Relaxed structures: CdIn2O4

In CdIn2O4, one Cd atom in 4 was replaced by Ti or W. All runs used one cell of 28 atoms, in which the atoms and the lattice relaxed.

CdIn2O4 (I41/amd), relaxed in GAM (VASP):
{"group": "I4_1/amd", "origin": 2, "cell": {"a": 6.639, "c": 9.381}, "sites": [["Cd", "4b", 0, 0.25, 0.375], ["In", "8c", 0, 0, 0], ["O", "16h", 0, 0.0277, 0.7638]]}

CdIn2O4 (I41/amd), relaxed in revPBE0 (our DFT code):
{"group": "I4_1/amd", "origin": 2, "cell": {"a": 6.529, "c": 9.236}, "sites": [["Cd", "4b", 0, 0.25, 0.375], ["In", "8c", 0, 0, 0], ["O", "16h", 0, 0.0268, 0.7634]]}

Ti substituting for Cd in CdIn2O4 (I41/amd), 1 in 4, relaxed in r2SCAN (our DFT code):
{"group": "P-4m2", "cell": {"a": 6.505, "c": 9.249}, "sites": [["Cd", "1b", 0.5, 0.5, 0], ["Cd", "2g", 0, 0.5, 0.752], ["In", "4j", 0, 0.248, 0.125], ["In", "4k", 0.2516, 0.5, 0.3787], ["O", "4j", 0, 0.2226, 0.8883], ["O", "4j", 0, 0.2361, 0.3841], ["O", "4k", 0.2178, 0.5, 0.1492], ["O", "4k", 0.2742, 0.5, 0.6103], ["Ti", "1d", 0, 0, 0.5]]}

Ti substituting for Cd in CdIn2O4 (I41/amd), 1 in 4, relaxed in PBEsol (our DFT code):
{"group": "P-4m2", "cell": {"a": 6.497, "c": 9.232}, "sites": [["Cd", "1b", 0.5, 0.5, 0], ["Cd", "2g", 0, 0.5, 0.7519], ["In", "4j", 0, 0.248, 0.125], ["In", "4k", 0.2514, 0.5, 0.3786], ["O", "4j", 0, 0.2234, 0.8878], ["O", "4j", 0, 0.2353, 0.3843], ["O", "4k", 0.219, 0.5, 0.1482], ["O", "4k", 0.2733, 0.5, 0.6108], ["Ti", "1d", 0, 0, 0.5]]}

Ti substituting for Cd in CdIn2O4 (I41/amd), 1 in 4, relaxed in GAM (VASP):
{"group": "P-4m2", "cell": {"a": 6.643, "c": 9.446}, "sites": [["Cd", "1b", 0.5, 0.5, 0], ["Cd", "2g", 0, 0.5, 0.751], ["In", "4j", 0, 0.2474, 0.1249], ["In", "4k", 0.2525, 0.5, 0.3793], ["O", "4j", 0, 0.2219, 0.8892], ["O", "4j", 0, 0.2322, 0.3858], ["O", "4k", 0.2151, 0.5, 0.1515], ["O", "4k", 0.2758, 0.5, 0.6094], ["Ti", "1d", 0, 0, 0.5]]}

Ti substituting for Cd in CdIn2O4 (I41/amd), 1 in 4, relaxed in r2SCAN+D3(BJ)-ATM (our DFT code):
{"group": "P-4m2", "cell": {"a": 6.49, "c": 9.229}, "sites": [["Cd", "1b", 0.5, 0.5, 0], ["Cd", "2g", 0, 0.5, 0.7521], ["In", "4j", 0, 0.2481, 0.125], ["In", "4k", 0.2515, 0.5, 0.3786], ["O", "4j", 0, 0.2227, 0.8882], ["O", "4j", 0, 0.2364, 0.384], ["O", "4k", 0.2182, 0.5, 0.1489], ["O", "4k", 0.274, 0.5, 0.6104], ["Ti", "1d", 0, 0, 0.5]]}

W substituting for Cd in CdIn2O4 (I41/amd), 1 in 4, spin-polarized, relaxed in r2SCAN (our DFT code):
{"group": "P-4m2", "cell": {"a": 6.531, "c": 9.276}, "sites": [["Cd", "1b", 0.5, 0.5, 0], ["Cd", "2g", 0, 0.5, 0.7527], ["In", "4j", 0, 0.2493, 0.1227], ["In", "4k", 0.2545, 0.5, 0.3766], ["O", "4j", 0, 0.2215, 0.8872], ["O", "4j", 0, 0.2455, 0.3793], ["O", "4k", 0.2183, 0.5, 0.1473], ["O", "4k", 0.2731, 0.5, 0.6093], ["W", "1d", 0, 0, 0.5]]}

W substituting for Cd in CdIn2O4 (I41/amd), 1 in 4, spin-polarized, relaxed in PBEsol (our DFT code) (doubtful):
{"group": "P-4m2", "cell": {"a": 6.6, "c": 9.324}, "sites": [["Cd", "1b", 0.5, 0.5, 0], ["Cd", "2g", 0, 0.5, 0.7528], ["In", "4j", 0, 0.252, 0.1169], ["In", "4k", 0.2589, 0.5, 0.3739], ["O", "4j", 0, 0.2184, 0.8835], ["O", "4j", 0, 0.2256, 0.3876], ["O", "4k", 0.2172, 0.5, 0.1432], ["O", "4k", 0.2721, 0.5, 0.6089], ["W", "1d", 0, 0, 0.5]]}

W substituting for Cd in CdIn2O4 (I41/amd), 1 in 4, spin-polarized, relaxed in GAM (VASP) (doubtful):
{"group": "P-4m2", "cell": {"a": 6.781, "c": 9.581}, "sites": [["Cd", "1b", 0.5, 0.5, 0], ["Cd", "2g", 0, 0.5, 0.7503], ["In", "4j", 0, 0.2529, 0.1147], ["In", "4k", 0.2593, 0.5, 0.3733], ["O", "4j", 0, 0.2152, 0.3912], ["O", "4j", 0, 0.2159, 0.885], ["O", "4k", 0.2141, 0.5, 0.1417], ["O", "4k", 0.276, 0.5, 0.6091], ["W", "1d", 0, 0, 0.5]]}

W substituting for Cd in CdIn2O4 (I41/amd), 1 in 4, spin-polarized, relaxed in r2SCAN+D3(BJ)-ATM (our DFT code):
{"group": "P-4m2", "cell": {"a": 6.517, "c": 9.256}, "sites": [["Cd", "1b", 0.5, 0.5, 0], ["Cd", "2g", 0, 0.5, 0.7528], ["In", "4j", 0, 0.2494, 0.1227], ["In", "4k", 0.2543, 0.5, 0.3766], ["O", "4j", 0, 0.2216, 0.8871], ["O", "4j", 0, 0.2459, 0.3792], ["O", "4k", 0.2186, 0.5, 0.147], ["O", "4k", 0.2729, 0.5, 0.6094], ["W", "1d", 0, 0, 0.5]]}

W substituting for Cd in CdIn2O4 (I41/amd), 1 in 4, spin-polarized, relaxed in revPBE0 (our DFT code):
{"group": "P-4m2", "cell": {"a": 6.566, "c": 9.3}, "sites": [["Cd", "1b", 0.5, 0.5, 0], ["Cd", "2g", 0, 0.5, 0.753], ["In", "4j", 0, 0.249, 0.123], ["In", "4k", 0.255, 0.5, 0.3768], ["O", "4j", 0, 0.2205, 0.8876], ["O", "4j", 0, 0.2442, 0.3798], ["O", "4k", 0.2161, 0.5, 0.1481], ["O", "4k", 0.2739, 0.5, 0.6094], ["W", "1d", 0, 0, 0.5]]}
